Relaxed structures: NbW2MoSe8

In NbW2MoSe8, one Se atom in 24 (site 4 of 8) was replaced by N, P or I. All runs used one cell of 36 atoms, in which the atoms and the lattice relaxed.

N substituting for Se (site 4 of 8) in NbW2MoSe8 (P3m1), 1 in 24, relaxed in PBE+D3(BJ) (VASP):
{"group": "P31m", "cell": {"a": 5.719, "c": 25.379}, "sites": [["Mo", "1a", 0, 0, 0.3745], ["Mo", "2b", "1/3", "2/3", 0.3749], ["N", "1a", 0, 0, 0.0842], ["Nb", "3c", 0, 0.6667, 0.6245], ["Se", "1a", 0, 0, 0.1953], ["Se", "1a", 0, 0, 0.5565], ["Se", "1a", 0, 0, 0.6925], ["Se", "2b", "1/3", "2/3", 0.0571], ["Se", "2b", "1/3", "2/3", 0.1858], ["Se", "2b", "1/3", "2/3", 0.5565], ["Se", "2b", "1/3", "2/3", 0.6925], ["Se", "3c", 0, 0.6654, 0.3091], ["Se", "3c", 0, 0.6664, 0.809], ["Se", "3c", 0, 0.6671, 0.4404], ["Se", "3c", 0, 0.6675, 0.9412], ["W", "1a", 0, 0, 0.8749], ["W", "2b", "1/3", "2/3", 0.8751], ["W", "3c", 0, 0.6906, 0.1219]]}

P substituting for Se (site 4 of 8) in NbW2MoSe8 (P3m1), 1 in 24, relaxed in PBE+D3(BJ) (VASP):
{"group": "P31m", "cell": {"a": 5.743, "c": 25.196}, "sites": [["Mo", "1a", 0, 0, 0.3738], ["Mo", "2b", "1/3", "2/3", 0.3739], ["Nb", "3c", 0, 0.6667, 0.6253], ["P", "1a", 0, 0, 0.062], ["Se", "1a", 0, 0, 0.1903], ["Se", "1a", 0, 0, 0.557], ["Se", "1a", 0, 0, 0.6935], ["Se", "2b", "1/3", "2/3", 0.057], ["Se", "2b", "1/3", "2/3", 0.1886], ["Se", "2b", "1/3", "2/3", 0.557], ["Se", "2b", "1/3", "2/3", 0.6935], ["Se", "3c", 0, 0.6661, 0.8111], ["Se", "3c", 0, 0.6665, 0.3079], ["Se", "3c", 0, 0.6667, 0.4398], ["Se", "3c", 0, 0.6688, 0.9438], ["W", "1a", 0, 0, 0.8772], ["W", "2b", "1/3", "2/3", 0.8777], ["W", "3c", 0, 0.6725, 0.1224]]}

I substituting for Se (site 4 of 8) in NbW2MoSe8 (P3m1), 1 in 24, relaxed in PBE+D3(BJ) (VASP):
{"group": "P31m", "cell": {"a": 5.75, "c": 25.502}, "sites": [["I", "1a", 0, 0, 0.0535], ["Mo", "1a", 0, 0, 0.3763], ["Mo", "2b", "1/3", "2/3", 0.3762], ["Nb", "3c", 0, 0.6666, 0.6241], ["Se", "1a", 0, 0, 0.1904], ["Se", "1a", 0, 0, 0.5568], ["Se", "1a", 0, 0, 0.6915], ["Se", "2b", "1/3", "2/3", 0.0607], ["Se", "2b", "1/3", "2/3", 0.1958], ["Se", "2b", "1/3", "2/3", 0.5568], ["Se", "2b", "1/3", "2/3", 0.6915], ["Se", "3c", 0, 0.6653, 0.9382], ["Se", "3c", 0, 0.6664, 0.4416], ["Se", "3c", 0, 0.6669, 0.807], ["Se", "3c", 0, 0.6672, 0.3113], ["W", "1a", 0, 0, 0.873], ["W", "2b", "1/3", "2/3", 0.8727], ["W", "3c", 0, 0.6481, 0.1283]]}
